Relaxed structures: Li2TaNbO6

In Li2TaNbO6, one Ta atom in 4 was replaced by Zr or Mo. All runs used one cell of 40 atoms, in which the atoms and the lattice relaxed.

Mo substituting for Ta in Li2TaNbO6 (R3), 1 in 4, spin-polarized, relaxed in PBEsol (Quantum ESPRESSO):
{"group": "R3", "cell": {"a": 10.257, "c": 13.764}, "sites": [["Li", "3a", 0, 0, 0.2195], ["Li", "3a", 0, 0, 0.7212], ["Li", "9b", 0.0012, 0.5017, 0.2192], ["Li", "9b", 0.1649, 0.8313, 0.0548], ["Mo", "3a", 0, 0, 0.5044], ["Nb", "3a", 0, 0, 0.0024], ["Nb", "9b", 0.1664, 0.3338, 0.337], ["O", "9b", 0.0225, 0.1666, 0.4338], ["O", "9b", 0.0226, 0.851, 0.9352], ["O", "9b", 0.0227, 0.3499, 0.9355], ["O", "9b", 0.0243, 0.6717, 0.4348], ["O", "9b", 0.148, 0.6723, 0.9352], ["O", "9b", 0.1488, 0.4759, 0.4353], ["O", "9b", 0.1606, 0.0164, 0.1023], ["O", "9b", 0.1622, 0.1401, 0.5988], ["Ta", "9b", 0.1666, 0.3346, 0.8375]]}
